Crystal record: ScInTiSiO7 (P1)

This crystal was derived from Sc2GeSiO7 (Cm; itself made from Y2Si2O7 by substitution) by replacing 50% of the Sc by In in an ordered pattern, then replacing Ge by Ti.

Method
PBEsol: plane-wave DFT (VASP), gave the structure
HSE06: hybrid DFT (VASP), at the PBEsol geometry
MACE-MPA-0: machine-learned potential, relaxed for itself

Computing times, on virtual CPUs of a shared server
Method | k-points | One run
PBEsol (VASP) | 6×5×5 | 3.9 min on 2 CPUs
HSE06 (VASP) | 3×3×3 | 5.6 min on 16 CPUs
MACE-MPA-0 | n/a | under 1 s on 1 CPU
One run is the wall time to compute the 11-atom cell from scratch, at fixed geometry with those k-points, plus any analysis of its bands, orbitals and charges, which differs between methods.

Structure
Triclinic, P1 (No. 1), with a = 4.972 Å, b = 5.446 Å, c = 5.451 Å, α = 107.1°, β = 96.8°, γ = 97.2°
O (0.783, 0.609, 0.914), (0.202, 0.072, 0.422), (0.205, 0.414, 0.060), (0.778, 0.932, 0.619), (0.470, 0.981, 0.990), (0.312, 0.574, 0.579), (0.760, 0.394, 0.399)
Si (0.591, 0.769, 0.770)
In (0.995, 0.694, 0.307)
Sc (0.999, 0.311, 0.691)
Ti (0.404, 0.250, 0.249)

Sc has 6 O at 2.03 to 2.24 Å; Ti has 5 O at 1.80 to 2.26 Å; In has 6 O at 2.06 to 2.32 Å.

Properties
Property | Method and value
Band gap (eV) | PBEsol gives 3.44, HSE06 gives 5.21
Formation energy (eV/atom) | PBEsol gives −2.851, MACE-MPA-0 gives −2.916
Volume per atom (Å³) | PBEsol gives 12.55, MACE-MPA-0 gives 12.99
Bulk modulus (GPa) | MACE-MPA-0 gives 131
Harmonic-mean electron mass (m_e) | PBEsol gives 0.919
Harmonic-mean hole mass (m_e) | PBEsol gives 1.72

In PBEsol the gap is direct; the valence edge is mainly O p.

Stability
At 0 K, MACE-MPA-0 finds no imaginary vibration in a supercell of 22 atoms.